Relaxed structures: La2PbSnO6

In La2PbSnO6, every La atom was replaced by Sc, Ti or Bi. Each began in the structure of La2PbSnO6, and the atoms and the lattice relaxed within its symmetry.

La2PbSnO6 (R-3), relaxed in rSCAN (VASP):
{"group": "R-3", "cell": {"a": 6.169, "c": 14.511}, "sites": [["La", "6c", 0, 0, 0.2263], ["O", "18f", 0.0121, 0.2743, 0.0866], ["Pb", "3b", 0, 0, 0.5], ["Sn", "3a", 0, 0, 0]]}

Sc2PbSnO6 (R-3), relaxed in PBE (VASP):
{"group": "R-3", "cell": {"a": 5.738, "c": 15.334}, "sites": [["O", "18f", 0.0345, 0.4137, 0.5774], ["Pb", "3b", 0, 0, 0.5], ["Sc", "6c", 0, 0, 0.1967], ["Sn", "3a", 0, 0, 0]]}

Sc2PbSnO6 (R-3), relaxed in rSCAN (VASP):
{"group": "R-3", "cell": {"a": 5.69, "c": 15.115}, "sites": [["O", "18f", 0.0353, 0.4137, 0.5779], ["Pb", "3b", 0, 0, 0.5], ["Sc", "6c", 0, 0, 0.1973], ["Sn", "3a", 0, 0, 0]]}

Ti2PbSnO6 (R-3), unstable to distortion according to a learned potential, relaxed in PBEsol (GPAW):
{"group": "R-3", "cell": {"a": 5.487, "c": 17.604}, "sites": [["O", "18f", 0.0078, 0.596, 0.5636], ["Pb", "3b", 0, 0, 0.5], ["Sn", "3a", 0, 0, 0], ["Ti", "6c", 0, 0, 0.184]]}

Ti2PbSnO6 (R-3), unstable to distortion according to a learned potential, relaxed in rSCAN (VASP):
{"group": "R-3", "cell": {"a": 5.505, "c": 17.689}, "sites": [["O", "18f", 0.0069, 0.4117, 0.5632], ["Pb", "3b", 0, 0, 0.5], ["Sn", "3a", 0, 0, 0], ["Ti", "6c", 0, 0, 0.1843]]}

Bi2PbSnO6 (R-3), relaxed in PBE (VASP):
{"group": "R-3", "cell": {"a": 6.333, "c": 14.729}, "sites": [["Bi", "6c", 0, 0, 0.2083], ["O", "18f", 0.0201, 0.2602, 0.0951], ["Pb", "3b", 0, 0, 0.5], ["Sn", "3a", 0, 0, 0]]}

Bi2PbSnO6 (R-3), relaxed in rSCAN (VASP):
{"group": "R-3", "cell": {"a": 6.275, "c": 14.332}, "sites": [["Bi", "6c", 0, 0, 0.2117], ["O", "18f", 0.0201, 0.2587, 0.096], ["Pb", "3b", 0, 0, 0.5], ["Sn", "3a", 0, 0, 0]]}
